Relaxed structures: HfNb2WC3

In HfNb2WC3, one Nb atom in 14 (3-fold site) was replaced by Zr or Mo. All runs used one cell of 49 atoms, in which the atoms and the lattice relaxed.

HfNb2WC3 (R3m), relaxed in r2SCAN+SOC:
{"group": "R3m", "cell": {"a": 3.146, "c": 30.521}, "sites": [["C", "3a", 0, 0, 0.2446], ["C", "3a", 0, 0, 0.7552], ["C", "3a", 0, 0, 0.9974], ["Hf", "3a", 0, 0, 0.3768], ["Nb", "3a", 0, 0, 0.1281], ["Nb", "3a", 0, 0, 0.6215], ["W", "3a", 0, 0, 0.8762]]}

HfNb2WC3 (R3m), relaxed in HSE06:
{"group": "R3m", "cell": {"a": 3.13, "c": 30.494}, "sites": [["C", "3a", 0, 0, 0.2451], ["C", "3a", 0, 0, 0.7555], ["C", "3a", 0, 0, 0.997], ["Hf", "3a", 0, 0, 0.3769], ["Nb", "3a", 0, 0, 0.1279], ["Nb", "3a", 0, 0, 0.6213], ["W", "3a", 0, 0, 0.8763]]}

HfNb2WC3 (R3m), relaxed in HISS:
{"group": "R3m", "cell": {"a": 3.12, "c": 30.437}, "sites": [["C", "3a", 0, 0, 0.2454], ["C", "3a", 0, 0, 0.7553], ["C", "3a", 0, 0, 0.997], ["Hf", "3a", 0, 0, 0.3769], ["Nb", "3a", 0, 0, 0.1278], ["Nb", "3a", 0, 0, 0.6213], ["W", "3a", 0, 0, 0.8764]]}

Zr substituting for Nb (3-fold site) in HfNb2WC3 (R3m), 1 in 14, relaxed in r2SCAN:
{"group": "R3", "cell": {"a": 8.361, "c": 30.485}, "sites": [["C", "3a", 0, 0, 0.0026], ["C", "3a", 0, 0, 0.2451], ["C", "3a", 0, 0, 0.7569], ["C", "9b", 0.0472, 0.2365, 0.4221], ["C", "9b", 0.0475, 0.2378, 0.6692], ["C", "9b", 0.0485, 0.2422, 0.9119], ["C", "9b", 0.1418, 0.7133, 0.2446], ["C", "9b", 0.1426, 0.7124, 0.7553], ["C", "9b", 0.1427, 0.7148, 0.0027], ["Hf", "3a", 0, 0, 0.6235], ["Hf", "9b", 0.0488, 0.2383, 0.2906], ["Hf", "9b", 0.1429, 0.7145, 0.6232], ["Nb", "3a", 0, 0, 0.3786], ["Nb", "9b", 0.0435, 0.2356, 0.5388], ["Nb", "9b", 0.0476, 0.2377, 0.0449], ["Nb", "9b", 0.143, 0.714, 0.3783], ["Nb", "9b", 0.1455, 0.7145, 0.8722], ["W", "3a", 0, 0, 0.1235], ["W", "9b", 0.0491, 0.2438, 0.7893], ["W", "9b", 0.1428, 0.7142, 0.1237], ["Zr", "3a", 0, 0, 0.8698]]}

Zr substituting for Nb (3-fold site) in HfNb2WC3 (R3m), 1 in 14, relaxed in PBEsol:
{"group": "R3", "cell": {"a": 8.309, "c": 30.263}, "sites": [["C", "3a", 0, 0, 0.2432], ["C", "3a", 0, 0, 0.7552], ["C", "3a", 0, 0, 0.9974], ["C", "9b", 0.0459, 0.8093, 0.9114], ["C", "9b", 0.0467, 0.8086, 0.4223], ["C", "9b", 0.0481, 0.8094, 0.6639], ["C", "9b", 0.1395, 0.4244, 0.755], ["C", "9b", 0.1431, 0.4289, 0.9974], ["C", "9b", 0.1438, 0.4301, 0.2445], ["Hf", "3a", 0, 0, 0.3764], ["Hf", "9b", 0.0478, 0.8096, 0.0433], ["Hf", "9b", 0.1439, 0.4284, 0.376], ["Nb", "3a", 0, 0, 0.6215], ["Nb", "9b", 0.0474, 0.8096, 0.2884], ["Nb", "9b", 0.0478, 0.8118, 0.7945], ["Nb", "9b", 0.1414, 0.4307, 0.1279], ["Nb", "9b", 0.1431, 0.429, 0.6219], ["W", "3a", 0, 0, 0.8764], ["W", "9b", 0.0474, 0.8092, 0.5429], ["W", "9b", 0.1389, 0.4233, 0.8772], ["Zr", "3a", 0, 0, 0.1302]]}

Zr substituting for Nb (3-fold site) in HfNb2WC3 (R3m), 1 in 14, relaxed in r2SCAN+SOC:
{"group": "R3", "cell": {"a": 8.356, "c": 30.49}, "sites": [["C", "3a", 0, 0, 0.2431], ["C", "3a", 0, 0, 0.7549], ["C", "3a", 0, 0, 0.9975], ["C", "9b", 0.0458, 0.8093, 0.9114], ["C", "9b", 0.0467, 0.8085, 0.422], ["C", "9b", 0.0481, 0.8093, 0.664], ["C", "9b", 0.1396, 0.4244, 0.7547], ["C", "9b", 0.1431, 0.4289, 0.9975], ["C", "9b", 0.1439, 0.4301, 0.2446], ["Hf", "3a", 0, 0, 0.3765], ["Hf", "9b", 0.0479, 0.8096, 0.0435], ["Hf", "9b", 0.1438, 0.4283, 0.3761], ["Nb", "3a", 0, 0, 0.6214], ["Nb", "9b", 0.0473, 0.8096, 0.2884], ["Nb", "9b", 0.0479, 0.8121, 0.7944], ["Nb", "9b", 0.1412, 0.431, 0.1279], ["Nb", "9b", 0.1433, 0.429, 0.6218], ["W", "3a", 0, 0, 0.8764], ["W", "9b", 0.0475, 0.8094, 0.5429], ["W", "9b", 0.1387, 0.4229, 0.8773], ["Zr", "3a", 0, 0, 0.1302]]}

Zr substituting for Nb (3-fold site) in HfNb2WC3 (R3m), 1 in 14, relaxed in HSE06:
{"group": "R3", "cell": {"a": 8.307, "c": 30.5}, "sites": [["C", "3a", 0, 0, 0.2442], ["C", "3a", 0, 0, 0.755], ["C", "3a", 0, 0, 0.997], ["C", "9b", 0.0459, 0.8093, 0.912], ["C", "9b", 0.0465, 0.8083, 0.4222], ["C", "9b", 0.0482, 0.8094, 0.6636], ["C", "9b", 0.1395, 0.4243, 0.7549], ["C", "9b", 0.1431, 0.4289, 0.9971], ["C", "9b", 0.1437, 0.4299, 0.2451], ["Hf", "3a", 0, 0, 0.3767], ["Hf", "9b", 0.0478, 0.8096, 0.0436], ["Hf", "9b", 0.1439, 0.4282, 0.3761], ["Nb", "3a", 0, 0, 0.6212], ["Nb", "9b", 0.0473, 0.8095, 0.2881], ["Nb", "9b", 0.048, 0.8124, 0.7942], ["Nb", "9b", 0.141, 0.4312, 0.1277], ["Nb", "9b", 0.1433, 0.4289, 0.6216], ["W", "3a", 0, 0, 0.8766], ["W", "9b", 0.0473, 0.8095, 0.5429], ["W", "9b", 0.1393, 0.4236, 0.8773], ["Zr", "3a", 0, 0, 0.1301]]}

Mo substituting for Nb (3-fold site) in HfNb2WC3 (R3m), 1 in 14, relaxed in r2SCAN:
{"group": "R3", "cell": {"a": 8.304, "c": 30.54}, "sites": [["C", "3a", 0, 0, 0.0024], ["C", "3a", 0, 0, 0.2447], ["C", "3a", 0, 0, 0.7554], ["C", "9b", 0.0474, 0.2367, 0.9112], ["C", "9b", 0.0478, 0.2382, 0.6694], ["C", "9b", 0.048, 0.239, 0.4221], ["C", "9b", 0.1427, 0.7139, 0.0026], ["C", "9b", 0.1432, 0.7146, 0.2448], ["C", "9b", 0.1433, 0.7153, 0.7555], ["Hf", "3a", 0, 0, 0.6231], ["Hf", "9b", 0.0465, 0.2379, 0.2895], ["Hf", "9b", 0.1431, 0.7142, 0.6231], ["Mo", "3a", 0, 0, 0.8723], ["Nb", "3a", 0, 0, 0.3785], ["Nb", "9b", 0.0475, 0.2383, 0.0453], ["Nb", "9b", 0.0505, 0.2403, 0.5382], ["Nb", "9b", 0.1413, 0.7146, 0.8715], ["Nb", "9b", 0.1427, 0.7144, 0.3786], ["W", "3a", 0, 0, 0.1239], ["W", "9b", 0.0469, 0.2359, 0.7911], ["W", "9b", 0.1428, 0.7146, 0.1237]]}

Mo substituting for Nb (3-fold site) in HfNb2WC3 (R3m), 1 in 14, relaxed in PBEsol:
{"group": "R3", "cell": {"a": 8.254, "c": 30.317}, "sites": [["C", "3a", 0, 0, 0.0025], ["C", "3a", 0, 0, 0.2443], ["C", "3a", 0, 0, 0.7555], ["C", "9b", 0.0474, 0.2364, 0.9109], ["C", "9b", 0.0478, 0.2382, 0.6694], ["C", "9b", 0.048, 0.239, 0.4222], ["C", "9b", 0.1427, 0.7138, 0.0026], ["C", "9b", 0.1432, 0.7146, 0.2445], ["C", "9b", 0.1432, 0.7153, 0.7556], ["Hf", "3a", 0, 0, 0.6233], ["Hf", "9b", 0.0464, 0.2379, 0.2896], ["Hf", "9b", 0.143, 0.7142, 0.6232], ["Mo", "3a", 0, 0, 0.8723], ["Nb", "3a", 0, 0, 0.3785], ["Nb", "9b", 0.0476, 0.2383, 0.0452], ["Nb", "9b", 0.05, 0.2399, 0.5382], ["Nb", "9b", 0.1414, 0.7146, 0.8715], ["Nb", "9b", 0.1428, 0.7144, 0.3786], ["W", "3a", 0, 0, 0.1241], ["W", "9b", 0.0469, 0.2358, 0.7913], ["W", "9b", 0.1429, 0.7147, 0.1239]]}

Mo substituting for Nb (3-fold site) in HfNb2WC3 (R3m), 1 in 14, relaxed in r2SCAN+SOC:
{"group": "R3", "cell": {"a": 8.3, "c": 30.542}, "sites": [["C", "3a", 0, 0, 0.2446], ["C", "3a", 0, 0, 0.7553], ["C", "3a", 0, 0, 0.9976], ["C", "9b", 0.0472, 0.8094, 0.6641], ["C", "9b", 0.0479, 0.8098, 0.4218], ["C", "9b", 0.0486, 0.8099, 0.9113], ["C", "9b", 0.1423, 0.4277, 0.2446], ["C", "9b", 0.1429, 0.4285, 0.9973], ["C", "9b", 0.144, 0.4299, 0.7554], ["Hf", "3a", 0, 0, 0.3769], ["Hf", "9b", 0.0475, 0.8097, 0.0436], ["Hf", "9b", 0.1419, 0.4288, 0.3772], ["Mo", "3a", 0, 0, 0.1277], ["Nb", "3a", 0, 0, 0.6215], ["Nb", "9b", 0.0477, 0.8095, 0.288], ["Nb", "9b", 0.048, 0.8079, 0.7951], ["Nb", "9b", 0.1425, 0.4283, 0.6214], ["Nb", "9b", 0.1436, 0.4263, 0.1284], ["W", "3a", 0, 0, 0.876], ["W", "9b", 0.0479, 0.8095, 0.5429], ["W", "9b", 0.1443, 0.4307, 0.8755]]}

Mo substituting for Nb (3-fold site) in HfNb2WC3 (R3m), 1 in 14, relaxed in HSE06:
{"group": "R3", "cell": {"a": 8.258, "c": 30.504}, "sites": [["C", "3a", 0, 0, 0.0028], ["C", "3a", 0, 0, 0.2445], ["C", "3a", 0, 0, 0.755], ["C", "9b", 0.0474, 0.2366, 0.911], ["C", "9b", 0.0478, 0.2383, 0.6697], ["C", "9b", 0.048, 0.239, 0.4216], ["C", "9b", 0.1426, 0.7138, 0.0029], ["C", "9b", 0.1433, 0.7152, 0.755], ["C", "9b", 0.1433, 0.7147, 0.2447], ["Hf", "3a", 0, 0, 0.6231], ["Hf", "9b", 0.0464, 0.2379, 0.2894], ["Hf", "9b", 0.1431, 0.7142, 0.6231], ["Mo", "3a", 0, 0, 0.8726], ["Nb", "3a", 0, 0, 0.3787], ["Nb", "9b", 0.0475, 0.2383, 0.0454], ["Nb", "9b", 0.0505, 0.2402, 0.5384], ["Nb", "9b", 0.1412, 0.7146, 0.8718], ["Nb", "9b", 0.1428, 0.7144, 0.3788], ["W", "3a", 0, 0, 0.1239], ["W", "9b", 0.0468, 0.2359, 0.791], ["W", "9b", 0.1429, 0.7147, 0.1236]]}

Mo substituting for Nb (3-fold site) in HfNb2WC3 (R3m), 1 in 14, relaxed in HISS:
{"group": "R3", "cell": {"a": 8.232, "c": 30.436}, "sites": [["C", "3a", 0, 0, 0.2452], ["C", "3a", 0, 0, 0.7553], ["C", "3a", 0, 0, 0.9972], ["C", "9b", 0.0471, 0.8093, 0.6637], ["C", "9b", 0.048, 0.81, 0.4218], ["C", "9b", 0.0485, 0.8099, 0.912], ["C", "9b", 0.1424, 0.4277, 0.2453], ["C", "9b", 0.1429, 0.4284, 0.9969], ["C", "9b", 0.1441, 0.43, 0.7555], ["Hf", "3a", 0, 0, 0.3769], ["Hf", "9b", 0.0476, 0.8097, 0.0436], ["Hf", "9b", 0.1419, 0.4287, 0.3772], ["Mo", "3a", 0, 0, 0.1273], ["Nb", "3a", 0, 0, 0.6213], ["Nb", "9b", 0.0477, 0.8094, 0.2878], ["Nb", "9b", 0.048, 0.808, 0.7948], ["Nb", "9b", 0.1425, 0.4284, 0.6212], ["Nb", "9b", 0.1436, 0.4263, 0.1282], ["W", "3a", 0, 0, 0.8762], ["W", "9b", 0.0481, 0.8096, 0.5431], ["W", "9b", 0.1442, 0.4306, 0.8757]]}
